Monoclinic MgZnTiO4 from first principles

MgZnTiO4 was built from Zn2HfO4 (C2/m) by replacing 50% of the Zn by Mg in an ordered pattern, then replacing Hf by Ti.

Method
VASP relaxed the cell in r2SCAN, with PBE PAW potentials (O, Mg, Ti_sv, Zn), a 520 eV cutoff, Gaussian smearing of 0.02 eV. That geometry also served for the hybrid HSE06 (VASP). A copy was also relaxed with PBEsol (GPAW).

Computing times, on virtual CPUs of a shared Intel Xeon server
Method | k-points | One run
r2SCAN (VASP) | 8×8×5 | not given
PBEsol (GPAW) | 8×8×5 | 6.3 min on 4 CPUs
r2SCAN+rVV10 (VASP) | 8×8×5 | not given
HSE06 (VASP) | 5×5×3 | not given
HSE06+BSE (VASP) | 8×8×5 | not given
One run is the wall time to compute the 7-atom cell from scratch, at fixed geometry with those k-points, plus any analysis of its bands, orbitals and charges, which differs between methods. The time of a method with +BSE in its name includes its semilocal bands and screening, but not the run whose gap it borrows.

A machine-learned potential finds that this structure, once disturbed, distorts and gains at least 9 meV per atom. Optical values are for the mean permittivity over polarisations, from direct transitions, broadened by 0.1 eV or more, and lack excitons, local fields and phonons. They have a k-mesh of their own (14×14×10), which can leave them a few per cent off. For HSE06 they come from the transitions of r2SCAN, all moved by the difference between the direct gaps, which can jump by a few tenths of an eV where that gap changes its k-point or its bands. The onset of absorption is not the band gap. In tests on known crystals, it was typically 23% too low in PBEsol and 8% too low in r2SCAN, but 9% too high with the hybrid HSE06. In tests on transparent crystals, the index at 589 nm was typically 11% too high in PBEsol and 6% too high in r2SCAN, and 3 or 4% off with the hybrid HSE06.

Structure
The crystal is monoclinic (Cm). Its primitive cell in extended XYZ format, in Å:
7
Lattice="5.53 -1.5595 -0.0246 5.53 1.5595 -0.0246 -1.5268 0 4.7452" pbc="T T T"
O 1.273 0 1.466
O 8.289 0 3.207
O 4.592 0 0.816
O 4.873 0 3.775
Mg 3.213 0 2.175
Zn 6.38 0 2.629
Ti 11.04 0 -0.029

Properties
Property | Method and value
Band gap (eV) | r2SCAN gives 2.79, HSE06 gives 4.07, PBEsol gives 2.42
Formation energy (eV/atom) | r2SCAN gives −2.706, PBEsol gives −2.455
Volume per atom (Å³) | r2SCAN gives 11.68, PBEsol gives 11.65
Onset of strong absorption (10 per μm), in eV | r2SCAN gives 3.61, HSE06 gives 4.80, PBEsol gives 3.24
Reflectance at 589 nm (%) | r2SCAN gives 14.5, HSE06 gives 11.6, PBEsol gives 16.3
Refractive index at 589 nm | r2SCAN gives 2.23, HSE06 gives 2.03, PBEsol gives 2.36

In r2SCAN the gap is direct; the valence edge is mainly O p; the conduction edge is mainly Ti d. Excitons were added by the Bethe-Salpeter equation (HSE06+BSE, in VASP), on r2SCAN bands moved rigidly to the gap of HSE06. In tests, such excitons' binding energies lay 10 to 90% above those of published calculations. The ions are held still. In a polar crystal their screening weakens the real binding, at times severalfold if it is well under 1 eV. The equation's k-mesh and limited bands can put its refractive index 5% off, or 10% near the absorption edge. HSE06's gap is often 1 to 3 eV too narrow in a wide-gap crystal, and about 1 eV in a thin film, which puts the excitons too low by as much, and an index up to 15% too high. In HSE06+BSE, the lowest direct exciton's binding energy is 0.86 eV, the lowest bright exciton's energy is 3.49 eV and the mean refractive index at 589 nm is 2.17. The binding energy counts from the smallest direct gap, and that exciton is dark or weak.

Stability
At 0 K, the machine-learned potential MACE-MPA-0+D3(BJ) finds it unstable, with imaginary vibration at the zone centre (down to 178i cm⁻¹).